Computed properties of Fe2Rh5Pd (I4/mmm)

This crystal was modelled from Fe2Rh5Ni (I4/mmm) by replacing Ni by Pd.

Method
VASP relaxed the cell in r2SCAN, with PBE PAW potentials (Fe, Rh_pv, Pd), a 500 eV cutoff, Gaussian smearing of 0.1 eV. A copy was also relaxed with PBEsol (VASP), the machine-learned potential MACE-MPA-0 and BEEF-vdW (VASP).

Computing times, on virtual CPUs of a shared Intel Xeon server
Method | k-points | One run
r2SCAN (VASP) | 6×6×4 | not given
r2SCAN (GPAW) | 6×6×4 | 19 min on 8 CPUs
PBEsol (VASP) | 6×6×4 | not given
BEEF-vdW (VASP) | 6×6×4 | not given
MACE-MPA-0 | n/a | under 1 s on 1 CPU
PBEsol+DMFT (w2dynamics) | 10×10×10 | not given
One run is the wall time to compute the 16-atom cell from scratch, at fixed geometry with those k-points, plus any analysis of its bands, orbitals and charges, which differs between methods. DMFT's k-points and times are for primitive cells, which can have fewer atoms, and one run covers its bands and all the iterations of its loop.

r2SCAN tends to overstate a metal's moments. BEEF-vdW is a GGA with nonlocal correlation for dispersion forces, fitted with surface chemistry in mind. The density of states is a broadened average over interpolated bands, and can be 20% or more from the value at the Fermi level itself. Bulk Fe2Rh5Pd was computed with one antiparallel order, which can lower its symmetry. At its relaxed geometry under PBEsol, the parallel order ends within 15 meV per magnetic atom, so the true order is left open.

Structure
The crystal is tetragonal (I4/mmm). Its 16-atom cell in POSCAR format:
Fe2Rh5Pd
1.0
0 5.3854 0
-5.3854 0 0
0 0 7.518
Fe Pd Rh
4 2 10
Direct
0.5 0 0
0 0.5 0
0 0.5 0.5
0.5 0 0.5
0 0 0
0.5 0.5 0.5
0 0 0.5
0.25 0.75 0.25
0.25 0.25 0.25
0.25 0.75 0.75
0.75 0.75 0.25
0.5 0.5 0
0.75 0.25 0.75
0.75 0.75 0.75
0.75 0.25 0.25
0.25 0.25 0.75

Properties
Property | r2SCAN | PBEsol | MACE-MPA-0 | BEEF-vdW
Formation energy (eV/atom) | −0.069 | −0.014 | −0.031 | −0.030
Volume per atom (Å³) | 13.63 | 13.20 | 14.09 | 14.04
Bulk modulus (GPa) | n/a | n/a | 220 | n/a
Density of states within 0.4 eV of E_F (states/eV per atom) | 1.00 | 1.15 | n/a | 1.22

It has no band gap in r2SCAN, and the states at the Fermi level are mainly Rh d. Dynamical mean-field theory (PBEsol+DMFT in w2dynamics; U = 6.6 eV and J = 0.82 eV on Fe d; U = 5.1 eV and J = 0.7 eV on Pd d; U = 4.5 eV and J = 0.67 eV on Rh d) describes the paramagnet at 600 K. Such results depend on U and J. The paramagnet is a bad metal, in which d electrons of Fe scatter too strongly to form quasiparticles, so it has no mass enhancement. It has unscreened d moments of up to 2.7 μB.

Stability
At 0 K, MACE-MPA-0 finds no imaginary vibration in a supercell of 64 atoms.